Relaxed structures: ZrO2

A uniaxial stress strained ZrO2 along [001]. Positive strain is tensile. The atoms and the rest of the lattice relaxed, so that the only stress is the imposed one.

ZrO2 (P42/nmc), -3% uniaxial strain along [001], relaxed in PBEsol (VASP):
{"group": "P4_2/nmc", "origin": 2, "cell": {"a": 3.6, "c": 5.021}, "sites": [["O", "4d", 0.25, 0.25, 0.0383], ["Zr", "2b", 0.25, 0.75, 0.75]]}

ZrO2 (P42/nmc), -1.5% uniaxial strain along [001], relaxed in PBEsol (VASP):
{"group": "P4_2/nmc", "origin": 2, "cell": {"a": 3.593, "c": 5.098}, "sites": [["O", "4d", 0.25, 0.25, 0.043], ["Zr", "2b", 0.25, 0.75, 0.75]]}

ZrO2 (P42/nmc), +1.5% uniaxial strain along [001], relaxed in PBEsol (VASP):
{"group": "P4_2/nmc", "origin": 2, "cell": {"a": 3.581, "c": 5.254}, "sites": [["O", "4d", 0.25, 0.25, 0.052], ["Zr", "2b", 0.25, 0.75, 0.75]]}

ZrO2 (P42/nmc), +3% uniaxial strain along [001], relaxed in PBEsol (VASP):
{"group": "P4_2/nmc", "origin": 2, "cell": {"a": 3.576, "c": 5.331}, "sites": [["O", "4d", 0.25, 0.25, 0.0563], ["Zr", "2b", 0.25, 0.75, 0.75]]}

ZrO2 (P42/nmc), +3% uniaxial strain along [001], other dimensions held, relaxed in PBEsol (VASP):
{"group": "P4_2/nmc", "origin": 2, "cell": {"a": 3.587, "c": 5.331}, "sites": [["O", "4d", 0.25, 0.25, 0.0572], ["Zr", "2b", 0.25, 0.75, 0.75]]}
